Relaxed structures: Ba2SnPbO6

In Ba2SnPbO6 at 2.5 GPa, every Sn atom was replaced by Zr, Nb or Hf. Each began in the structure of Ba2SnPbO6, and the atoms and the lattice relaxed at 2.5 GPa within its symmetry.

Ba2ZrPbO6 (P4/mmm), at 2.5 GPa, relaxed in PBEsol (VASP):
{"group": "P4/mmm", "cell": {"a": 4.218, "c": 8.392}, "sites": [["Ba", "2h", 0.5, 0.5, 0.2515], ["O", "2e", 0, 0.5, 0.5], ["O", "2f", 0, 0.5, 0], ["O", "2g", 0, 0, 0.2555], ["Pb", "1a", 0, 0, 0], ["Zr", "1b", 0, 0, 0.5]]}

Ba2NbPbO6 (P4/mmm), at 2.5 GPa, relaxed in PBEsol (VASP):
{"group": "P4/mmm", "cell": {"a": 4.196, "c": 8.526}, "sites": [["Ba", "2h", 0.5, 0.5, 0.2489], ["Nb", "1b", 0, 0, 0.5], ["O", "2e", 0, 0.5, 0.5], ["O", "2f", 0, 0.5, 0], ["O", "2g", 0, 0, 0.2752], ["Pb", "1a", 0, 0, 0]]}

Ba2HfPbO6 (P4/mmm), at 2.5 GPa, relaxed in PBEsol (VASP):
{"group": "P4/mmm", "cell": {"a": 4.197, "c": 8.373}, "sites": [["Ba", "2h", 0.5, 0.5, 0.2526], ["Hf", "1b", 0, 0, 0.5], ["O", "2e", 0, 0.5, 0.5], ["O", "2f", 0, 0.5, 0], ["O", "2g", 0, 0, 0.2572], ["Pb", "1a", 0, 0, 0]]}
